As2FeAlO6 (R3m)

This crystal was built from Bi2FeAlO6 (R3; itself made from BiFeO3 by substitution) by replacing Bi by As.

We optimised the atoms and lattice with plane-wave PBEsol in VASP, keeping the symmetry. For comparison we relaxed it with the machine-learned potential PET-OMat-S.

Computing times, on virtual CPUs of a shared server
Method | k-points | One run
PBEsol (VASP) | 8×8×8 | 94 s on 6 CPUs
PET-OMat-S | n/a | under 1 s on 1 CPU
One run is the wall time to compute the 10-atom cell from scratch, at fixed geometry with those k-points, plus any analysis of its bands, orbitals and charges, which differs between methods.

The spins were started parallel, and another order may lie lower.

The crystal is trigonal (R3m). Its primitive cell in JSON:
{"lattice_angstrom": [[2.7105, -1.5649, -4.7506], [-2.7105, -1.5649, -4.7506], [0.0, 3.1298, -4.7506]], "species": ["O", "O", "O", "O", "O", "O", "Al", "Fe", "As", "As"], "fractional": [[0.0385, 0.0385, 0.5874], [0.5874, 0.0385, 0.0385], [0.0385, 0.5874, 0.0385], [0.0777, 0.5503, 0.5503], [0.5503, 0.0777, 0.5503], [0.5503, 0.5503, 0.0777], [0.7838, 0.7838, 0.7838], [0.2787, 0.2787, 0.2787], [0.4696, 0.4696, 0.4696], [0.9714, 0.9714, 0.9714]]}

Al has 6 O at 1.84 to 2.05 Å; Fe has 6 O at 1.90 to 2.20 Å; As has 3 O at 1.84 Å.

Property | PBEsol | PET-OMat-S
Band gap (eV) | 0.64 | n/a
Formation energy (eV/atom) | −1.634 | n/a
Spin moment per atom (μB) | 0.50 | n/a
Volume per atom (Å³) | 12.09 | 12.54
Bulk modulus (GPa) | n/a | 90

In PBEsol the valence edge is mainly O p and Fe d; the conduction edge is mainly Fe d.

At 0 K, PET-OMat-S finds no imaginary vibration in a supercell of 80 atoms.